Relaxed structures: Co2Ni3Cu2Al7

In Co2Ni3Cu2Al7, a fraction x of the Co atoms was replaced by Pt. Every composition used one cell of 14 atoms with 2 of these sites, and the atoms and the lattice relaxed.

Co2Ni3Cu2Al7 (Amm2), relaxed in PBEsol (VASP):
{"group": "Amm2", "cell": {"a": 2.854, "b": 4.075, "c": 28.648}, "sites": [["Al", "2b", 0.5, 0, 0.0708], ["Al", "2b", 0.5, 0, 0.2127], ["Al", "2b", 0.5, 0, 0.3597], ["Al", "2b", 0.5, 0, 0.4972], ["Al", "2b", 0.5, 0, 0.6458], ["Al", "2b", 0.5, 0, 0.7855], ["Al", "2b", 0.5, 0, 0.9282], ["Co", "2a", 0, 0, 0.4288], ["Co", "2a", 0, 0, 0.7149], ["Cu", "2a", 0, 0, 0.2857], ["Cu", "2a", 0, 0, 0.5716], ["Ni", "2a", 0, 0, 0.1421], ["Ni", "2a", 0, 0, 0.8576], ["Ni", "2a", 0, 0, 0.9994]]}
